Relaxed structures: BiInS3

In a sheet of BiInS3, one In atom in 7 was replaced by Ge or Sn. All runs used one cell of 35 atoms, in which the atoms and the in-plane lattice relaxed.

Ge substituting for In in a sheet of BiInS3, 1 in 7, spin-polarized, relaxed in PBEsol:
35
Lattice="-1.9349 10.0541 0 -7.7396 -6.7027 0 0 0 19.3191" pbc="T T F"
S -7.74 -2.234 6.518
S -3.743 -2.164 6.544
S -1.938 0.972 6.544
S -5.842 1.119 6.519
S -3.853 4.435 6.519
S -7.719 4.499 6.519
S -2.059 7.895 6.544
In -7.747 -4.483 7.719
In -5.789 -1.116 7.719
Ge -1.935 -1.117 7.692
In -3.878 2.196 7.726
In -7.769 2.26 7.726
In -5.768 5.598 7.726
In -1.944 5.599 7.719
S -5.778 -3.332 9.381
S -7.77 0.014 9.381
S -3.923 0.028 9.438
S -1.932 3.319 9.381
S -9.623 3.383 9.438
S -5.805 3.351 9.423
S -3.868 6.642 9.438
Bi -7.74 -2.234 11.301
Bi -3.86 -2.241 11.312
Bi -5.798 1.114 11.311
Bi -1.946 1.112 11.312
Bi -7.745 4.464 11.311
Bi -3.871 4.476 11.311
Bi -1.934 7.832 11.312
S -7.756 -4.451 12.803
S -5.812 -1.14 12.803
S -1.935 -1.117 12.815
S -3.876 2.192 12.821
S -7.773 2.26 12.821
S -5.765 5.602 12.821
S -1.911 5.591 12.803

Sn substituting for In in a sheet of BiInS3, 1 in 7, spin-polarized, relaxed in PBEsol:
35
Lattice="-1.9456 10.1096 0 -7.7823 -6.7397 0 0 0 19.3191" pbc="T T F"
S -3.902 -2.252 6.492
S -7.782 -2.247 6.531
S -5.837 1.128 6.532
S -1.945 1.136 6.492
S -7.778 4.491 6.532
S -3.895 4.49 6.532
S -1.935 7.856 6.492
In -7.776 -4.492 7.717
In -5.841 -1.118 7.717
Sn -1.946 -1.123 7.724
In -7.78 2.247 7.723
In -3.893 2.248 7.723
In -5.837 5.614 7.723
In -1.948 5.61 7.717
S -5.82 -3.362 9.402
S -7.797 0.011 9.402
S -3.957 0.037 9.441
S -9.662 3.408 9.441
S -5.837 3.37 9.436
S -1.948 3.352 9.402
S -3.891 6.664 9.441
Bi -3.887 -2.255 11.319
Bi -7.782 -2.247 11.3
Bi -5.837 1.122 11.321
Bi -1.955 1.124 11.319
Bi -7.783 4.494 11.321
Bi -3.89 4.494 11.321
Bi -1.941 7.871 11.319
S -7.802 -4.476 12.797
S -5.842 -1.148 12.797
S -1.946 -1.123 12.802
S -3.889 2.204 12.818
S -7.82 2.266 12.818
S -5.801 5.639 12.818
S -1.921 5.625 12.797
